Relaxed structures: SnGe4Si

One point defect at a time was put into SnGe4Si: Ge-on-Si antisite (next to 2 Ge and 2 Sn); Sn-on-Ge antisite (site 3 of 8); Sn vacancy (next to 4 Ge). The perfect cell has 24 atoms. Its lattice was held, and the atoms relaxed.

A neutral Ge-on-Si antisite (next to 2 Ge and 2 Sn) in SnGe4Si (P1), 24-atom cell, relaxed in r2SCAN:
24
Lattice="0.0037 8.1747 0.0009 -2.3566 -4.0877 6.6924 10.6095 -2.0389 0.0048" pbc="T T T"
Sn 2.386 0.001 0.844
Sn 2.387 4.091 0.844
Ge 6.524 2.049 1.113
Ge 6.515 6.13 1.11
Sn 8.993 -2.063 1.98
Sn 9.001 2.072 1.981
Ge 2.79 -2.042 2.379
Ge 2.804 2.046 2.374
Si 5.081 -2.041 3.096
Si 5.092 2.046 3.094
Si -1.116 -2.044 3.462
Ge -1.109 2.043 3.451
Ge 1.183 -2.043 4.213
Ge 1.223 2.046 4.225
Ge 5.521 0.003 4.408
Ge 5.53 4.09 4.406
Ge 7.865 -4.083 5.236
Ge 7.85 0.004 5.255
Ge 1.661 -0.004 5.51
Ge 1.671 4.093 5.514
Ge 3.956 -4.082 6.381
Ge 3.945 -0.001 6.377
Ge 8.2 -2.04 6.582
Ge 8.201 2.048 6.583

A neutral Ge-on-Si antisite (next to 2 Ge and 2 Sn) in SnGe4Si (P1), 24-atom cell, relaxed in PBEsol:
24
Lattice="0.002 8.1713 0 -2.3548 -4.0862 6.6829 10.596 -2.0402 0.0015" pbc="T T T"
Sn 2.384 0 0.84
Sn 2.384 4.088 0.84
Ge 6.509 2.047 1.108
Ge 6.497 6.126 1.104
Sn 8.973 -2.066 1.975
Sn 8.982 2.07 1.977
Ge 2.785 -2.042 2.376
Ge 2.8 2.044 2.37
Si 5.075 -2.041 3.092
Si 5.085 2.044 3.09
Ge -1.108 2.042 3.445
Si -1.116 -2.043 3.457
Ge 1.176 -2.043 4.207
Ge 1.219 2.045 4.219
Ge 5.514 0.001 4.396
Ge 5.522 4.087 4.392
Ge 7.854 -4.083 5.226
Ge 7.838 0.002 5.244
Ge 1.661 -0.005 5.5
Ge 1.67 4.092 5.504
Ge 3.959 -4.081 6.369
Ge 3.946 -0.003 6.365
Ge 8.186 -2.041 6.571
Ge 8.186 2.045 6.572

A neutral Sn-on-Ge antisite (site 3 of 8) in SnGe4Si (P1), 24-atom cell, relaxed in r2SCAN:
24
Lattice="0.0037 8.1747 0.0009 -2.3566 -4.0877 6.6924 10.6095 -2.0389 0.0048" pbc="T T T"
Sn 2.342 -0.014 0.829
Sn 2.413 4.102 0.863
Ge 6.513 2.039 1.113
Ge 6.518 6.139 1.113
Sn 8.992 -2.037 2.002
Sn 9 2.047 1.999
Ge 2.797 -2.019 2.37
Ge 2.763 2.021 2.356
Si 5.072 -1.955 3.045
Si 5.054 1.96 3.042
Si -1.076 -2.044 3.449
Si -1.113 2.044 3.459
Ge 1.209 -2.042 4.207
Ge 1.185 2.044 4.214
Ge 5.527 0.002 4.402
Sn 5.544 4.09 4.407
Ge 7.866 0.001 5.23
Ge 7.995 -4.076 5.28
Ge 1.659 0.001 5.507
Ge 1.636 4.088 5.517
Ge 3.89 -4.086 6.442
Ge 3.946 0.002 6.376
Ge 8.232 -2.019 6.608
Ge 8.186 2.031 6.589

A neutral Sn-on-Ge antisite (site 3 of 8) in SnGe4Si (P1), 24-atom cell, relaxed in PBEsol:
24
Lattice="0.002 8.1713 0 -2.3548 -4.0862 6.6829 10.596 -2.0402 0.0015" pbc="T T T"
Sn 2.338 -0.015 0.823
Sn 2.411 4.099 0.86
Ge 6.498 2.038 1.107
Ge 6.504 6.134 1.106
Sn 8.974 -2.038 2
Sn 8.98 2.043 1.995
Ge 2.793 -2.018 2.367
Ge 2.755 2.017 2.352
Si 5.067 -1.953 3.04
Si 5.045 1.956 3.036
Si -1.076 -2.044 3.442
Si -1.114 2.044 3.454
Ge 1.204 -2.042 4.201
Ge 1.178 2.042 4.209
Ge 5.522 0.001 4.393
Sn 5.541 4.087 4.391
Ge 7.855 -0.002 5.219
Ge 7.987 -4.075 5.273
Ge 1.658 0 5.497
Ge 1.635 4.085 5.506
Ge 3.892 -4.086 6.427
Ge 3.947 0.001 6.364
Ge 8.217 -2.018 6.599
Ge 8.167 2.027 6.578

A neutral Sn vacancy (next to 4 Ge) in SnGe4Si (P1), 24-atom cell, relaxed in r2SCAN:
23
Lattice="0.0037 8.1747 0.0009 -2.3566 -4.0877 6.6924 10.6095 -2.0389 0.0048" pbc="T T T"
Sn 2.347 -0.01 0.875
Ge 6.562 2.046 1.111
Ge 6.503 6.134 1.139
Sn 9.141 2.059 1.857
Sn 9.008 -2.04 1.988
Ge 2.733 5.988 2.342
Ge 2.794 2.135 2.378
Si 5.03 -2.063 3.103
Si 5.112 2.061 3.116
Si -1.165 -2.079 3.427
Si -1.164 2.088 3.416
Ge 1.116 -2.087 4.2
Ge 1.129 2.088 4.198
Ge 5.55 -4.064 4.45
Ge 5.48 -0.019 4.448
Ge 7.921 -4.02 5.283
Ge 7.896 -0.036 5.26
Ge 1.537 -0.001 5.469
Ge 1.634 4.091 5.544
Ge 3.938 -4.087 6.39
Ge 3.847 0.003 6.409
Ge -1.977 0.027 6.616
Ge 8.182 2.054 6.551

A neutral Sn vacancy (next to 4 Ge) in SnGe4Si (P1), 24-atom cell, relaxed in PBEsol:
23
Lattice="0.002 8.1713 0 -2.3548 -4.0862 6.6829 10.596 -2.0402 0.0015" pbc="T T T"
Sn 2.363 -0.025 0.935
Ge 6.563 2.046 1.106
Ge 6.488 6.13 1.143
Sn 9.165 2.06 1.803
Sn 9.002 -2.043 1.978
Ge 2.789 2.23 2.341
Ge 2.712 5.849 2.284
Si 5.004 -2.072 3.091
Si 5.112 2.069 3.113
Si -1.147 -2.092 3.417
Si -1.157 2.102 3.401
Ge 1.133 -2.076 4.19
Ge 1.134 2.083 4.198
Ge 5.424 -0.023 4.44
Ge 5.553 -4.057 4.45
Ge 7.869 -0.034 5.233
Ge 7.931 -4.015 5.274
Ge 1.603 -4.077 5.549
Ge 1.422 0 5.544
Ge 3.925 -4.089 6.379
Ge 3.791 0.005 6.408
Ge 8.195 2.049 6.539
Ge -1.878 0.043 6.582
